Monoclinic GaIn3As3Sb from first principles

GaIn3As3Sb was built from GaAl3As3Sb (Cm; itself made from AlAs by substitution) by replacing Al by In.

Our DFT code relaxed the cell in r2SCAN, with our DFT code's soft PAW datasets, plane waves to 500 eV, Gaussian smearing of 0.1 eV. A copy was also relaxed with the hybrid HSE06 (our DFT code) and PBEsol (our DFT code).

Computing times, on virtual CPUs of a shared AMD EPYC server
Method | k-points | One run
r2SCAN (our DFT code) | 7×7×4 | 2.4 min on 1 CPU
PBEsol (our DFT code) | 7×7×4 | 97 s on 1 CPU
rSCAN (VASP) | 7×7×4 | not given
TPSSh (VASP) | 4×4×2 | not given
HSE06 (our DFT code) | 7×7×4 | 79 s on 8 CPUs
One run is the wall time to compute the 8-atom cell from scratch, at fixed geometry with those k-points, plus any analysis of its bands, orbitals and charges, which differs between methods.

Spin-orbit coupling is left out of the properties listed below, though the crystal holds Sb. The hardness isn't simulated, but is estimated as 0.151 times the shear modulus, by Teter's empirical rule. In tests on known covalent crystals, that was typically within 20% of the measured hardness, and at times 50% off. It leaves out the hardening of real samples by alloying, dopants and other defects.

The crystal is monoclinic (Cm). Its primitive cell in POSCAR format:
GaIn3As3Sb
1.0
-1.2386 -2.1626 -7.0416
-1.2386 2.1626 -7.0416
7.4933 0 -0.021
In Ga As Sb
3 1 3 1
Direct
0.0019 0.0019 0.9875
0.7424 0.7424 0.2522
0.2507 0.2507 0.7442
0.5046 0.5046 0.5155
0.4395 0.4395 0.7993
0.1888 0.1888 0.0579
0.6797 0.6797 0.5652
0.9425 0.9425 0.3282

At 0 K, r2SCAN finds no imaginary vibration at the zone centre.

Property | r2SCAN | HSE06 | PBEsol
Band gap (eV) | 0.11 | 0.39 | 0.00
Formation energy (eV/atom) | −0.355 | −0.336 | −0.181
Volume per atom (Å³) | 28.54 | 28.55 | 28.24
Bulk modulus (GPa) | n/a | n/a | 55
Vickers hardness estimate (GPa) | n/a | n/a | 4.1
Harmonic-mean electron mass (m_e) | n/a | 0.025 | n/a

The r2SCAN gap is so narrow that the bands may be crossed or inverted. The tight-binding model GFN1-xTB has no result, as it failed a test of convergence.